Monoclinic KMnGeO4 from first principles

The starting structure is that of KAlSiO4 (P63), with Al replaced by Mn, and Si replaced by Ge.

Method
VASP relaxed the atoms and the lattice in PBE+U, with PBE PAW potentials (O, K_sv, Mn_pv, Ge_d), a 520 eV cutoff, Gaussian smearing of 0.05 eV, U = 3.9 eV on Mn d and 4×3×3 k-points along the computed cell's own vectors. r2SCAN was run once at that geometry, with no U, from the same starting spins. The spins are collinear and spin–orbit coupling is left out, so no moment has an orbital part. An atom's moment is the part within a sphere round it, so the atoms' moments needn't add up to the cell's. In a test, such moments on V to Ni lay typically 0.2 to 0.4 μB from measured ordered moments. In a test, a search of spin orders like the one below ended with antiparallel spins for three in four known antiferromagnets, and with parallel ones for seven in eight ferromagnets.

Computing times, on virtual CPUs of a shared server
Method | k-points | Work | Runs | Total CPU time
PBE+U (VASP) | 4×3×3 | 1 cell of 28 atoms, relaxed | 35 | 36 h
r2SCAN (VASP) | 4×3×3 | 1 cell of 28 atoms, fixed geometry | 1 | 2 h
A total includes any relaxation, mostly from another method's geometry, and further runs for band edges, spin states, other properties or references, whose cells and meshes can differ.

A machine-learned potential finds that the relaxed structure, once disturbed, distorts and gains about 50 meV per atom or more. The PBE+U formation energy is against the pure elements, each relaxed by the same method but with no U on Mn. It includes the fitted corrections of Wang et al. (2021) that the Materials Project uses: −0.687 eV for each O and −1.668 eV for each Mn. In a test on known compounds, such values lay typically 0.05 eV per atom from measured enthalpies, and over 0.18 in one case of ten. It doesn't show whether the crystal is stable against other compounds.

Structure
The crystal is monoclinic (P21). Its 28-atom cell in fractional coordinates:
a, b, c = 5.421, 9.536, 9.067 Å; α, β, γ = 90°, 90°, 81.67°
O 0.6744 0.218 0.0528
O 0.8459 0.5711 0.4656
O 0.3068 0.375 0.478
O 0.1932 0.125 0.978
O 0.6541 0.9289 0.9656
O 0.8256 0.282 0.5528
O 0.5594 0.1391 0.7476
O 0.9406 0.3609 0.2476
O 0.1744 0.718 0.0528
O 0.3459 0.0711 0.4656
O 0.8068 0.875 0.478
O 0.6932 0.625 0.978
O 0.1541 0.4289 0.9656
O 0.3256 0.782 0.5528
O 0.0594 0.6391 0.7476
O 0.4406 0.8609 0.2476
K 0.0466 0.027 0.7079
K 0.9534 0.973 0.2079
K 0.5466 0.527 0.7079
K 0.4534 0.473 0.2079
Mn 0.9872 0.2897 0.0517
Mn 0.5128 0.2103 0.5517
Mn 0.4872 0.7897 0.0517
Mn 0.0128 0.7103 0.5517
Ge 0.5185 0.1096 0.9369
Ge 0.9815 0.3904 0.4369
Ge 0.0185 0.6096 0.9369
Ge 0.4815 0.8904 0.4369

Spin moments in μB, in the same order of atoms:
PBE+U: 0.00 0.00 0.01 −0.01 0.00 0.00 −0.02 0.02 0.00 0.00 −0.01 0.01 0.00 0.00 0.02 −0.02 0.00 0.00 0.00 0.00 3.78 −3.78 −3.78 3.78 0.01 −0.01 −0.01 0.01
r2SCAN: 0.03 0.03 −0.02 0.02 −0.03 −0.03 −0.05 0.05 −0.03 −0.03 0.02 −0.02 0.03 0.03 0.05 −0.05 0.00 0.00 0.00 0.00 3.63 −3.63 −3.63 3.63 0.01 −0.01 −0.01 0.01

Results
Property | Method and value
Net spin moment of the 28-atom cell | PBE+U gives 0.00 μB, r2SCAN gives 0.00 μB
Formation energy | PBE+U gives −2.023 eV/atom
Volume | PBE+U gives 16.57 Å³ per atom

In PBE+U the state given has antiparallel spins that cancel, and a gap at the computed k-points. Its spins started with sizes of 5 μB on Mn. The cell was doubled to hold this order. The crystal was first relaxed from a start with parallel spins, and two other patterns of signs were then tried at that geometry. The lower lay 24 meV per atom of Mn below the first state, so it was relaxed in its turn and is the one given. The first had parallel spins, with a net moment of 16.00 μB for this cell. An order that wasn't tried may lie lower. The relaxation kept the symmetry of the atoms and their starting spins. Any distortions of under 0.02 Å were then averaged out. The crystal started in the space group P63 and ended in P21. That change may belong to this one state at 0 K, and need not be seen in a sample.